TaMo3S4Te4 (Pm)

The starting structure is that of MoS2 (P6_3/mmc), with 1/2 of the S replaced by Te and 1/4 of the Mo replaced by Ta in one ordered arrangement.

Method
r2SCAN+D3(BJ): meta-GGA DFT (VASP), gave the structure

Computing times, on virtual CPUs of a shared AMD EPYC server
Method | k-points | One run
r2SCAN+D3(BJ) (VASP) | 5×9×2 | not given
r2SCAN+D3(BJ) (GPAW) | 5×9×2 | 4.2 min on 8 CPUs
r2SCAN+rVV10 (VASP) | 5×9×2 | not given
One run is the wall time to compute the 12-atom cell from scratch, at fixed geometry with those k-points, plus any analysis of its bands, orbitals and charges, which differs between methods.

The formation energy's elemental references include the S8 molecule. The density of states is a broadened average over interpolated bands, and can be 20% or more from the value at the Fermi level itself.

Structure
data_TaMo3S4Te4
_symmetry_space_group_name_H-M 'Pm'
_symmetry_Int_Tables_number 6
_cell_length_a 5.844
_cell_length_b 3.36
_cell_length_c 13.557
_cell_angle_alpha 90
_cell_angle_beta 90.26
_cell_angle_gamma 90
loop_
_atom_site_label
_atom_site_fract_x
_atom_site_fract_y
_atom_site_fract_z
S1 0.6705 0.5 0.6237
S2 0.8313 0 0.3653
S3 0.1673 0 0.6241
S4 0.3269 0.5 0.1522
Mo1 0.837 0 0.7317
Mo2 0.1615 0 0.2578
Mo3 0.3369 0.5 0.7305
Te1 0.6694 0.5 0.8702
Te2 0.8366 0 0.1123
Te3 0.3263 0.5 0.4017
Te4 0.1736 0 0.8707
Ta1 0.6627 0.5 0.2598

Properties
Method | Formation energy (eV/atom) | Volume per atom (Å³) | Density of states within 0.4 eV of E_F (states/eV per atom)
r2SCAN+D3(BJ) | −0.673 | 22.18 | 0.29

It has no band gap in r2SCAN+D3(BJ), and the states at the Fermi level are mainly Mo d and Ta d.